Relaxed structures: SnZnS2

Sheets with different numbers of (001) layers were taken from layered SnZnS2, stacked as in the bulk. Indices refer to the conventional cell of the ordered crystal (Cm). Each sheet stands free in vacuum, and its atoms and in-plane lattice relaxed.

SnZnS2 (Cm), relaxed in HSE06+D3 (VASP):
{"group": "Cm", "cell": {"a": 10.752, "b": 3.801, "c": 4.753, "beta": 109.09}, "sites": [["S", "2a", 0.1672, 0.5, 0.6735], ["S", "2a", 0.341, 0, 0.3072], ["Sn", "2a", 0.1111, 0, 0.9587], ["Zn", "2a", 0.3807, 0.5, 0.0607]]}

SnZnS2 (Cm), relaxed in rVV10 (our DFT code) (doubtful: it relaxed to a cell whose proportions differ from the given one's by over 8%):
{"group": "Cm", "cell": {"a": 11.112, "b": 3.913, "c": 4.488, "beta": 109.46}, "sites": [["S", "2a", 0.1655, 0.5, 0.6533], ["S", "2a", 0.3482, 0, 0.3219], ["Sn", "2a", 0.111, 0, 0.9721], ["Zn", "2a", 0.3753, 0.5, 0.0527]]}

SnZnS2 (Cm), relaxed in r2SCAN+D3(BJ) (our DFT code):
{"group": "Cm", "cell": {"a": 10.807, "b": 3.816, "c": 4.547, "beta": 109.34}, "sites": [["S", "2a", 0.1666, 0.5, 0.662], ["S", "2a", 0.3446, 0, 0.3165], ["Sn", "2a", 0.1101, 0, 0.9643], ["Zn", "2a", 0.3787, 0.5, 0.0573]]}

SnZnS2 (Cm), relaxed in r2SCAN+D3(BJ)-ATM+SOC (our DFT code):
{"group": "Cm", "cell": {"a": 10.783, "b": 3.816, "c": 4.618, "beta": 109.18}, "sites": [["S", "2a", 0.1673, 0.5, 0.6661], ["S", "2a", 0.3437, 0, 0.3129], ["Sn", "2a", 0.11, 0, 0.9619], ["Zn", "2a", 0.3791, 0.5, 0.0591]]}

A sheet of SnZnS2 (Cm), 1 layer, relaxed in HSE06+D3 (VASP):
4
Lattice="5.4882 -0.0703 0 -1.2551 3.564 0 0 0 15.8296" pbc="T T F"
S 2.73 0.961 6.406
Sn 3.071 3.084 7.685
Zn 1.257 0.443 8.346
S 1.409 2.499 9.432

A sheet of SnZnS2 (Cm), 1 layer, relaxed in rVV10 (our DFT code):
4
Lattice="5.5477 -0.0841 0 -1.277 3.626 0 0 0 15.8296" pbc="T T F"
S 2.734 0.963 6.376
Sn 3.117 3.136 7.672
Zn 1.297 0.457 8.361
S 1.393 2.529 9.46

A sheet of SnZnS2 (Cm), 1 layer, relaxed in r2SCAN+D3(BJ) (our DFT code):
4
Lattice="5.4559 -0.0797 0 -1.2539 3.5605 0 0 0 15.8296" pbc="T T F"
S 2.701 0.951 6.402
Sn 3.061 3.079 7.688
Zn 1.264 0.445 8.343
S 1.379 2.487 9.436

A sheet of SnZnS2 (Cm), 1 layer, relaxed in r2SCAN+D3(BJ)-ATM+SOC (our DFT code):
4
Lattice="5.4575 -0.0789 0 -1.2538 3.5601 0 0 0 15.8296" pbc="T T F"
S 2.703 0.952 6.404
Sn 3.062 3.079 7.689
Zn 1.263 0.445 8.342
S 1.379 2.486 9.434

A sheet of SnZnS2 (Cm), 1 layer, relaxed in LDA (SIESTA):
4
Lattice="5.4366 -0.0669 0 -1.2417 3.5258 0 0 0 15.8296" pbc="T T F"
S 2.675 0.942 6.389
Sn 3.068 3.062 7.704
Zn 1.274 0.449 8.318
S 1.373 2.465 9.458

A sheet of SnZnS2 (Cm), 2 layers, relaxed in HSE06+D3 (VASP):
8
Lattice="5.5639 -0.0452 0 -1.2561 3.5669 0 0 0 20.062" pbc="T T F"
S 2.711 0.955 6.104
Sn 3.052 3.079 7.39
Zn 1.185 0.417 7.977
S 1.33 2.473 9.066
S 4.188 1.475 11.004
Sn 0.241 0.085 12.272
Zn 2.683 0.945 12.883
S 2.845 3.006 13.972

A sheet of SnZnS2 (Cm), 2 layers, relaxed in rVV10 (our DFT code):
8
Lattice="5.6847 -0.0462 0 -1.2834 3.6443 0 0 0 20.062" pbc="T T F"
S 2.812 0.99 6.259
Sn 3.179 3.168 7.582
Zn 1.28 0.451 8.101
S 1.335 2.518 9.233
S 4.217 1.485 10.828
Sn 0.235 0.083 12.103
Zn 2.732 0.962 12.739
S 2.841 3.049 13.823

A sheet of SnZnS2 (Cm), 2 layers, relaxed in r2SCAN+D3(BJ) (our DFT code):
8
Lattice="5.5747 -0.044 0 -1.2578 3.5715 0 0 0 20.062" pbc="T T F"
S 2.745 0.967 6.27
Sn 3.099 3.099 7.569
Zn 1.224 0.431 8.096
S 1.318 2.471 9.202
S 4.162 1.466 10.864
Sn 0.238 0.084 12.128
Zn 2.679 0.944 12.727
S 2.809 2.997 13.811

A sheet of SnZnS2 (Cm), 2 layers, relaxed in r2SCAN+D3(BJ)-ATM+SOC (our DFT code):
8
Lattice="5.5749 -0.0449 0 -1.2584 3.5732 0 0 0 20.062" pbc="T T F"
S 2.745 0.967 6.257
Sn 3.097 3.099 7.556
Zn 1.222 0.43 8.086
S 1.318 2.472 9.189
S 4.164 1.466 10.877
Sn 0.238 0.084 12.14
Zn 2.679 0.943 12.74
S 2.809 2.998 13.823

A sheet of SnZnS2 (Cm), 2 layers, relaxed in LDA (SIESTA):
8
Lattice="5.6078 -0.0258 0 -1.2537 3.5599 0 0 0 20.062" pbc="T T F"
S 2.809 0.989 6.548
Sn 3.195 3.126 7.874
Zn 1.301 0.458 8.315
S 1.34 2.473 9.486
S 4.154 1.463 10.595
Sn 0.21 0.074 11.908
Zn 2.657 0.936 12.406
S 2.759 2.972 13.537

A sheet of SnZnS2 (Cm), 3 layers, relaxed in HSE06+D3 (VASP):
12
Lattice="5.6046 -0.0329 0 -1.2574 3.5705 0 0 0 24.2945" pbc="T T F"
S 2.68 0.944 5.924
Sn 3.018 3.07 7.213
Zn 1.13 0.398 7.768
S 1.272 2.454 8.862
S 4.155 1.463 10.695
Sn 0.166 0.058 11.971
Zn 2.611 0.92 12.505
S 2.756 2.977 13.604
S 0.03 2.017 15.446
Sn 1.651 0.581 16.713
Zn 4.111 1.448 17.304
S 4.273 3.512 18.392

A sheet of SnZnS2 (Cm), 3 layers, relaxed in rVV10 (our DFT code):
12
Lattice="5.745 -0.0314 0 -1.2875 3.6559 0 0 0 24.2945" pbc="T T F"
S 2.842 1.001 6.223
Sn 3.206 3.184 7.548
Zn 1.283 0.452 8.032
S 1.327 2.522 9.167
S 4.259 1.5 10.691
Sn 0.196 0.069 12.001
Zn 2.704 0.952 12.474
S 2.761 3.027 13.603
S -0.072 2.029 15.133
Sn 1.631 0.574 16.411
Zn 4.159 1.465 17.015
S 4.261 3.555 18.098

A sheet of SnZnS2 (Cm), 3 layers, relaxed in r2SCAN+D3(BJ) (our DFT code):
12
Lattice="5.6254 -0.0308 0 -1.2607 3.5798 0 0 0 24.2945" pbc="T T F"
S 2.755 0.97 6.222
Sn 3.107 3.106 7.524
Zn 1.208 0.425 8.02
S 1.296 2.468 9.128
S 4.173 1.47 10.716
Sn 0.187 0.066 12.001
Zn 2.631 0.926 12.477
S 2.726 2.972 13.584
S -0.033 2 15.175
Sn 1.619 0.57 16.44
Zn 4.083 1.438 17.013
S 4.211 3.495 18.096

A sheet of SnZnS2 (Cm), 3 layers, relaxed in r2SCAN+D3(BJ)-ATM+SOC (our DFT code):
12
Lattice="5.62 -0.0328 0 -1.2608 3.5801 0 0 0 24.2945" pbc="T T F"
S 2.738 0.964 6.165
Sn 3.089 3.1 7.464
Zn 1.192 0.42 7.97
S 1.286 2.465 9.074
S 4.164 1.467 10.712
Sn 0.185 0.065 11.993
Zn 2.627 0.925 12.486
S 2.73 2.973 13.588
S -0.021 2.005 15.229
Sn 1.629 0.574 16.494
Zn 4.091 1.441 17.07
S 4.22 3.498 18.152
